Monoclinic Be2Cd2Se3S from first principles

This crystal was derived from BeZnSe2 (Cm) by replacing 25% of the Se by S in an ordered pattern, then replacing Zn by Cd.

How was it computed?
The geometry is from r2SCAN (our DFT code, 500 eV cutoff) under symmetry constraints. Single-point runs followed with the hybrid HSE06 (our DFT code). Values from PBEsol (our DFT code) follow a separate relaxation.

Computing times, on virtual CPUs of a shared AMD EPYC server
Method | k-points | One run
r2SCAN (our DFT code) | 7×7×4 | 94 s on 1 CPU
PBEsol (our DFT code) | 7×7×4 | 59 s on 1 CPU
r2SCAN+D3(BJ) (our DFT code) | 7×7×4 | 50 s on 1 CPU
DD-r2SCANH (our DFT code) | 4×4×2 | 1.8 min on 1 CPU
HSE06 (our DFT code) | 4×4×3 | 97 s on 1 CPU
One run is the wall time to compute the 8-atom cell from scratch, at fixed geometry with those k-points, plus any analysis of its bands, orbitals and charges, which differs between methods. One run of DD-r2SCANH (our DFT code) leaves out the run for its permittivity. Semilocal runs correct the energies, forces and stresses of HSE06 (our DFT code) for a coarse k-mesh, and a single run's time leaves them out.

The formation energy's elemental references include the S8 molecule. The HSE06 k-mesh is coarse, which can put its gap about 0.05 eV off.

Where are the atoms?
The crystal is monoclinic, Cm (No. 8), with a = 12.999 Å, b = 3.843 Å, c = 6.967 Å, β = 98.9°. Its sites are Be 2a (0.4886, 0, 0.481), 2a (0.7471, 0, 0.242); Cd 2a (0.0094, 0, 0.016), 2a (0.2401, 0, 0.740); S 2a (0.2067, 0, 0.092); Se 2a (0.4440, 0, 0.774), 2a (0.6624, 0, 0.503), 2a (0.9219, 0, 0.331).

What is known of its stability?
At 0 K, r2SCAN finds no imaginary vibration at the zone centre.

What does the calculation predict?
Property | Method and value
Band gap (eV) | r2SCAN gives 1.99, HSE06 gives 2.45, PBEsol gives 1.46
Formation energy (eV/atom) | r2SCAN gives −0.824, PBEsol gives −0.669
Volume per atom (Å³) | r2SCAN gives 21.49, PBEsol gives 20.98
Mean static permittivity | r2SCAN gives 9.5, PBEsol gives 10.0
Bulk modulus (GPa) | PBEsol gives 66
Harmonic-mean electron mass (m_e) | r2SCAN gives 0.199, HSE06 gives 0.198, PBEsol gives 0.168

In r2SCAN the gap is direct; the valence edge is mainly Se p. AK13 in the program VASP disagrees on the harmonic-mean electron mass, giving 0.306 m_e.